Relaxed structures: Li3Bi

In Li3Bi, every Li atom was replaced by Na, Cu, In or Hg. Each began in the structure of Li3Bi, and the atoms and the lattice relaxed within its symmetry.

Li3Bi (Fm-3m), relaxed in PBE (CP2K):
{"group": "Fm-3m", "cell": {"a": 6.783}, "sites": [["Bi", "4a", 0, 0, 0], ["Li", "4b", 0, 0, 0.5], ["Li", "8c", 0.25, 0.25, 0.25]]}

Na3Bi (Fm-3m), relaxed in PBE (CP2K):
{"group": "Fm-3m", "cell": {"a": 7.77}, "sites": [["Bi", "4a", 0, 0, 0], ["Na", "4b", 0, 0, 0.5], ["Na", "8c", 0.25, 0.25, 0.25]]}

Cu3Bi (Fm-3m), unstable to distortion according to a learned potential, relaxed in PBE (CP2K):
{"group": "Fm-3m", "cell": {"a": 6.453}, "sites": [["Bi", "4a", 0, 0, 0], ["Cu", "4b", 0, 0, 0.5], ["Cu", "8c", 0.25, 0.25, 0.25]]}

In3Bi (Fm-3m), unstable to distortion according to a learned potential, relaxed in PBEsol (VASP):
{"group": "Fm-3m", "cell": {"a": 7.607}, "sites": [["Bi", "4a", 0, 0, 0], ["In", "4b", 0, 0, 0.5], ["In", "8c", 0.25, 0.25, 0.25]]}

In3Bi (Fm-3m), unstable to distortion according to a learned potential, relaxed in PBE (CP2K):
{"group": "Fm-3m", "cell": {"a": 7.821}, "sites": [["Bi", "4a", 0, 0, 0], ["In", "4b", 0, 0, 0.5], ["In", "8c", 0.25, 0.25, 0.25]]}

Hg3Bi (Fm-3m), unstable to distortion according to a learned potential, relaxed in LDA (GPAW):
{"group": "Fm-3m", "cell": {"a": 7.276}, "sites": [["Bi", "4a", 0, 0, 0], ["Hg", "4b", 0, 0, 0.5], ["Hg", "8c", 0.25, 0.25, 0.25]]}

Hg3Bi (Fm-3m), unstable to distortion according to a learned potential, relaxed in PBE (CP2K):
{"group": "Fm-3m", "cell": {"a": 7.622}, "sites": [["Bi", "4a", 0, 0, 0], ["Hg", "4b", 0, 0, 0.5], ["Hg", "8c", 0.25, 0.25, 0.25]]}

In3Bi (Fm-3m), held on the lattice of Li3Bi, relaxed in PBEsol (VASP):
{"group": "Fm-3m", "cell": {"a": 6.645}, "sites": [["Bi", "4a", 0, 0, 0], ["In", "4b", 0, 0, 0.5], ["In", "8c", 0.25, 0.25, 0.25]]}

In3Bi (Fm-3m), held on the lattice of Li3Bi, relaxed in PBE (CP2K):
{"group": "Fm-3m", "cell": {"a": 6.784}, "sites": [["Bi", "4a", 0, 0, 0], ["In", "4b", 0, 0, 0.5], ["In", "8c", 0.25, 0.25, 0.25]]}
